Au6CdZn (Cmmm)

Au6CdZn was derived from Au6AgZn (P4/mmm) by rearranging the Zn and Ag atoms into a pattern of space group Cmmm, then replacing Ag by Cd.

Method
We optimised the atoms and lattice with plane-wave r2SCAN in VASP, keeping the symmetry. For comparison we relaxed it with PBEsol (VASP) and the machine-learned potential PET-OMAD-S.

Computing times, on virtual CPUs of a shared Intel Xeon server
Method | k-points | One run
r2SCAN (VASP) | 5×4×5 | not given
r2SCAN (GPAW) | 5×4×5 | 59 min on 8 CPUs
PBEsol (VASP) | 5×4×5 | not given
PET-OMAD-S | n/a | under 1 s on 1 CPU
One run is the wall time to compute the 24-atom cell from scratch, at fixed geometry with those k-points, plus any analysis of its bands, orbitals and charges, which differs between methods.

The density of states is a broadened average over interpolated bands, and can be 20% or more from the value at the Fermi level itself.

Structure
Orthorhombic, Cmmm (No. 65), with a = 5.819 Å, b = 17.592 Å, c = 8.160 Å
Zn 4j (0, 0.3377, 1/2), 2a (0, 0, 0)
Cd 2d (0, 0, 1/2), 4i (0, 0.3284, 0)
Au 4i (0, 0.1634, 0), 2b (0, 1/2, 0), 4j (0, 0.1657, 1/2), 2c (0, 1/2, 1/2), 8m (1/4, 1/4, 0.263), 16r (0.251, 0.0834, 0.249)

Stability
At 0 K, PET-OMAD-S finds no imaginary vibration in a supercell of 48 atoms.

Properties
Property | r2SCAN | PBEsol | PET-OMAD-S
Formation energy (eV/atom) | −0.131 | −0.128 | −0.131
Volume per atom (Å³) | 17.40 | 16.89 | 16.81
Bulk modulus (GPa) | n/a | n/a | 145
Density of states within 0.4 eV of E_F (states/eV per atom) | 0.29 | 0.31 | n/a

It has no band gap in r2SCAN.